Relaxed structures: SnGe2C

In SnGe2C, a fraction x of the Ge atoms was replaced by Si. Every composition used one cell of 12 atoms with 6 of these sites, and the atoms and the lattice relaxed.

SnGe2C (started in R3m), relaxed in SG4 (VASP):
{"group": "Cm", "cell": {"a": 6.509, "b": 3.758, "c": 6.606, "beta": 109.17}, "sites": [["C", "2a", 0.4945, 0.5, 0.9833], ["Ge", "2a", 0.0038, 0.5, 0.5116], ["Ge", "2a", 0.3882, 0.5, 0.6648], ["Sn", "2a", 0.3635, 0, 0.0903]]}

SnGe2C (R3m), relaxed in HSE03 (our DFT code):
{"group": "R3m", "cell": {"a": 3.779, "c": 18.773}, "sites": [["C", "3a", 0, 0, 0.0058], ["Ge", "3a", 0, 0, 0.1122], ["Ge", "3a", 0, 0, 0.4957], ["Sn", "3a", 0, 0, 0.6363]]}

Sn3Si2Ge4C3 (Cm), relaxed in PBEsol (our DFT code):
{"group": "Cm", "cell": {"a": 6.477, "b": 11.219, "c": 6.528, "beta": 109.26}, "sites": [["C", "2a", 0.1731, 0.5, 0.0177], ["C", "4b", 0.175, 0.1663, 0.0249], ["Ge", "2a", 0.1688, 0, 0.4838], ["Ge", "2a", 0.2803, 0.5, 0.3409], ["Ge", "4b", 0.1569, 0.3289, 0.4831], ["Si", "4b", 0.2769, 0.1664, 0.3314], ["Sn", "2a", 0.3044, 0, 0.9095], ["Sn", "4b", 0.303, 0.333, 0.9096]]}

Sn3Si2Ge4C3 (Cm), relaxed in SG4 (VASP):
{"group": "Cm", "cell": {"a": 6.456, "b": 11.183, "c": 6.515, "beta": 109.28}, "sites": [["C", "2a", 0.1728, 0.5, 0.0175], ["C", "4b", 0.1746, 0.1663, 0.0244], ["Ge", "2a", 0.1694, 0, 0.4843], ["Ge", "2a", 0.2802, 0.5, 0.3403], ["Ge", "4b", 0.1572, 0.3288, 0.4835], ["Si", "4b", 0.277, 0.1663, 0.3308], ["Sn", "2a", 0.3043, 0, 0.9102], ["Sn", "4b", 0.3029, 0.333, 0.9102]]}

Sn3Si2Ge4C3 (Cm), relaxed in HSE03 (our DFT code):
{"group": "Cm", "cell": {"a": 6.49, "b": 11.24, "c": 6.537, "beta": 109.32}, "sites": [["C", "2a", 0.1604, 0.5, 0.9824], ["C", "4b", 0.1584, 0.1663, 0.9746], ["Ge", "2a", 0.053, 0.5, 0.6593], ["Ge", "2a", 0.1647, 0, 0.5167], ["Ge", "4b", 0.1763, 0.329, 0.5174], ["Si", "4b", 0.0562, 0.1664, 0.6683], ["Sn", "2a", 0.0291, 0, 0.0903], ["Sn", "4b", 0.0305, 0.333, 0.0903]]}

Sn3Si2Ge4C3 (Cm), relaxed in HSE06 (our DFT code):
{"group": "Cm", "cell": {"a": 6.481, "b": 11.226, "c": 6.529, "beta": 109.32}, "sites": [["C", "2a", 0.1605, 0.5, 0.9826], ["C", "4b", 0.1584, 0.1663, 0.9748], ["Ge", "2a", 0.053, 0.5, 0.6593], ["Ge", "2a", 0.1648, 0, 0.5166], ["Ge", "4b", 0.1762, 0.3291, 0.5173], ["Si", "4b", 0.0562, 0.1664, 0.6683], ["Sn", "2a", 0.0291, 0, 0.0903], ["Sn", "4b", 0.0305, 0.333, 0.0903]]}

Sn3Si4Ge2C3 (Cm), relaxed in r2SCAN (our DFT code):
{"group": "Cm", "cell": {"a": 6.451, "b": 11.173, "c": 6.527, "beta": 109.23}, "sites": [["C", "2a", 0.3251, 0, 0.9743], ["C", "4b", 0.327, 0.333, 0.9816], ["Ge", "4b", 0.219, 0.333, 0.657], ["Si", "2a", 0.2224, 0, 0.6666], ["Si", "2a", 0.3458, 0.5, 0.517], ["Si", "4b", 0.3354, 0.1627, 0.5163], ["Sn", "2a", 0.1989, 0.5, 0.0941], ["Sn", "4b", 0.1975, 0.1663, 0.094]]}

Sn3Si4Ge2C3 (Cm), relaxed in PBEsol (our DFT code):
{"group": "Cm", "cell": {"a": 6.429, "b": 11.137, "c": 6.516, "beta": 109.19}, "sites": [["C", "2a", 0.3412, 0, 0.0246], ["C", "4b", 0.3395, 0.333, 0.0179], ["Ge", "4b", 0.4475, 0.333, 0.3424], ["Si", "2a", 0.3207, 0.5, 0.484], ["Si", "2a", 0.444, 0, 0.3325], ["Si", "4b", 0.3318, 0.1625, 0.4848], ["Sn", "2a", 0.4678, 0.5, 0.9062], ["Sn", "4b", 0.4693, 0.1663, 0.9063]]}

Sn3Si4Ge2C3 (Cm), relaxed in SG4 (VASP):
{"group": "Cm", "cell": {"a": 6.407, "b": 11.099, "c": 6.5, "beta": 109.17}, "sites": [["C", "2a", 0.3257, 0, 0.976], ["C", "4b", 0.3272, 0.333, 0.9823], ["Ge", "4b", 0.2193, 0.333, 0.6582], ["Si", "2a", 0.2229, 0, 0.6682], ["Si", "2a", 0.346, 0.5, 0.5155], ["Si", "4b", 0.3345, 0.1624, 0.5147], ["Sn", "2a", 0.1988, 0.5, 0.0934], ["Sn", "4b", 0.1973, 0.1663, 0.0933]]}

Sn3Si4Ge2C3 (Cm), relaxed in HSE03 (our DFT code):
{"group": "Cm", "cell": {"a": 6.441, "b": 11.157, "c": 6.521, "beta": 109.22}, "sites": [["C", "2a", 0.3253, 0, 0.9749], ["C", "4b", 0.3272, 0.333, 0.9823], ["Ge", "4b", 0.2192, 0.333, 0.6578], ["Si", "2a", 0.2225, 0, 0.6671], ["Si", "2a", 0.3459, 0.5, 0.5163], ["Si", "4b", 0.335, 0.1625, 0.5156], ["Sn", "2a", 0.1987, 0.5, 0.0934], ["Sn", "4b", 0.1973, 0.1662, 0.0933]]}

Sn3Si4Ge2C3 (Cm), relaxed in HSE06 (our DFT code):
{"group": "Cm", "cell": {"a": 6.434, "b": 11.144, "c": 6.514, "beta": 109.21}, "sites": [["C", "2a", 0.3254, 0, 0.975], ["C", "4b", 0.3273, 0.333, 0.9824], ["Ge", "4b", 0.2192, 0.333, 0.6578], ["Si", "2a", 0.2225, 0, 0.6671], ["Si", "2a", 0.3458, 0.5, 0.5162], ["Si", "4b", 0.335, 0.1626, 0.5155], ["Sn", "2a", 0.1987, 0.5, 0.0934], ["Sn", "4b", 0.1973, 0.1663, 0.0933]]}

Sn3Si4Ge2C3 (Cm), relaxed in LDA (CP2K):
{"group": "Cm", "cell": {"a": 6.351, "b": 11.001, "c": 6.433, "beta": 109.2}, "sites": [["C", "2a", 0.3411, 0, 0.0241], ["C", "4b", 0.3394, 0.3331, 0.0178], ["Ge", "4b", 0.4476, 0.3331, 0.3426], ["Si", "2a", 0.3217, 0.5, 0.4846], ["Si", "2a", 0.4443, 0, 0.3333], ["Si", "4b", 0.3316, 0.163, 0.4853], ["Sn", "2a", 0.4674, 0.5, 0.9055], ["Sn", "4b", 0.4691, 0.1664, 0.9055]]}

Sn3Si5GeC3 (Cm), relaxed in PBEsol (our DFT code):
{"group": "Cm", "cell": {"a": 6.405, "b": 11.095, "c": 6.479, "beta": 109.23}, "sites": [["C", "2a", 0.1731, 0.5, 0.0181], ["C", "4b", 0.1748, 0.1663, 0.025], ["Ge", "2a", 0.2816, 0.5, 0.3444], ["Si", "2a", 0.1682, 0, 0.4832], ["Si", "4b", 0.1572, 0.3292, 0.4825], ["Si", "4b", 0.2781, 0.1664, 0.3346], ["Sn", "2a", 0.3031, 0, 0.9067], ["Sn", "4b", 0.3018, 0.3329, 0.9067]]}

Sn3Si5GeC3 (Cm), relaxed in SG4 (VASP):
{"group": "Cm", "cell": {"a": 6.383, "b": 11.058, "c": 6.463, "beta": 109.21}, "sites": [["C", "2a", 0.1602, 0.5, 0.982], ["C", "4b", 0.1587, 0.1663, 0.9755], ["Ge", "2a", 0.0519, 0.5, 0.6562], ["Si", "2a", 0.1647, 0, 0.5163], ["Si", "4b", 0.0554, 0.1664, 0.666], ["Si", "4b", 0.1761, 0.3291, 0.5171], ["Sn", "2a", 0.0301, 0, 0.0928], ["Sn", "4b", 0.0314, 0.3329, 0.0929]]}

Sn3Si5GeC3 (Cm), relaxed in HSE03 (our DFT code):
{"group": "Cm", "cell": {"a": 6.416, "b": 11.112, "c": 6.483, "beta": 109.26}, "sites": [["C", "2a", 0.173, 0.5, 0.0178], ["C", "4b", 0.175, 0.1663, 0.0253], ["Ge", "2a", 0.2814, 0.5, 0.344], ["Si", "2a", 0.168, 0, 0.4827], ["Si", "4b", 0.1571, 0.3293, 0.4821], ["Si", "4b", 0.2782, 0.1664, 0.3348], ["Sn", "2a", 0.3032, 0, 0.9071], ["Sn", "4b", 0.302, 0.3329, 0.9071]]}

Sn3Si5GeC3 (Cm), relaxed in HSE06 (our DFT code):
{"group": "Cm", "cell": {"a": 6.409, "b": 11.1, "c": 6.477, "beta": 109.25}, "sites": [["C", "2a", 0.173, 0.5, 0.0177], ["C", "4b", 0.1749, 0.1663, 0.0252], ["Ge", "2a", 0.2814, 0.5, 0.3439], ["Si", "2a", 0.1679, 0, 0.4828], ["Si", "4b", 0.1572, 0.3293, 0.4822], ["Si", "4b", 0.2782, 0.1664, 0.3348], ["Sn", "2a", 0.3032, 0, 0.9071], ["Sn", "4b", 0.302, 0.3329, 0.9071]]}

SnSi2C (R3m), relaxed in r2SCAN (our DFT code):
{"group": "R3m", "cell": {"a": 3.697, "c": 18.281}, "sites": [["C", "3a", 0, 0, 0.0087], ["Si", "3a", 0, 0, 0.1123], ["Si", "3a", 0, 0, 0.4934], ["Sn", "3a", 0, 0, 0.6356]]}

SnSi2C (R3m), relaxed in PBEsol (our DFT code):
{"group": "R3m", "cell": {"a": 3.685, "c": 18.246}, "sites": [["C", "3a", 0, 0, 0.0085], ["Si", "3a", 0, 0, 0.1122], ["Si", "3a", 0, 0, 0.4936], ["Sn", "3a", 0, 0, 0.6357]]}

SnSi2C (started in R3m), relaxed in SG4 (VASP):
{"group": "Cm", "cell": {"a": 6.36, "b": 3.672, "c": 6.428, "beta": 109.25}, "sites": [["C", "2a", 0.0083, 0, 0.0249], ["Si", "2a", 0.112, 0, 0.336], ["Si", "2a", 0.4938, 0, 0.4814], ["Sn", "2a", 0.1358, 0.5, 0.9076]]}

SnSi2C (R3m), relaxed in HSE03 (our DFT code):
{"group": "R3m", "cell": {"a": 3.69, "c": 18.251}, "sites": [["C", "3a", 0, 0, 0.9915], ["Si", "3a", 0, 0, 0.5065], ["Si", "3a", 0, 0, 0.8878], ["Sn", "3a", 0, 0, 0.3642]]}

SnSi2C (R3m), relaxed in HSE06 (our DFT code):
{"group": "R3m", "cell": {"a": 3.686, "c": 18.235}, "sites": [["C", "3a", 0, 0, 0.0085], ["Si", "3a", 0, 0, 0.1122], ["Si", "3a", 0, 0, 0.4935], ["Sn", "3a", 0, 0, 0.6358]]}
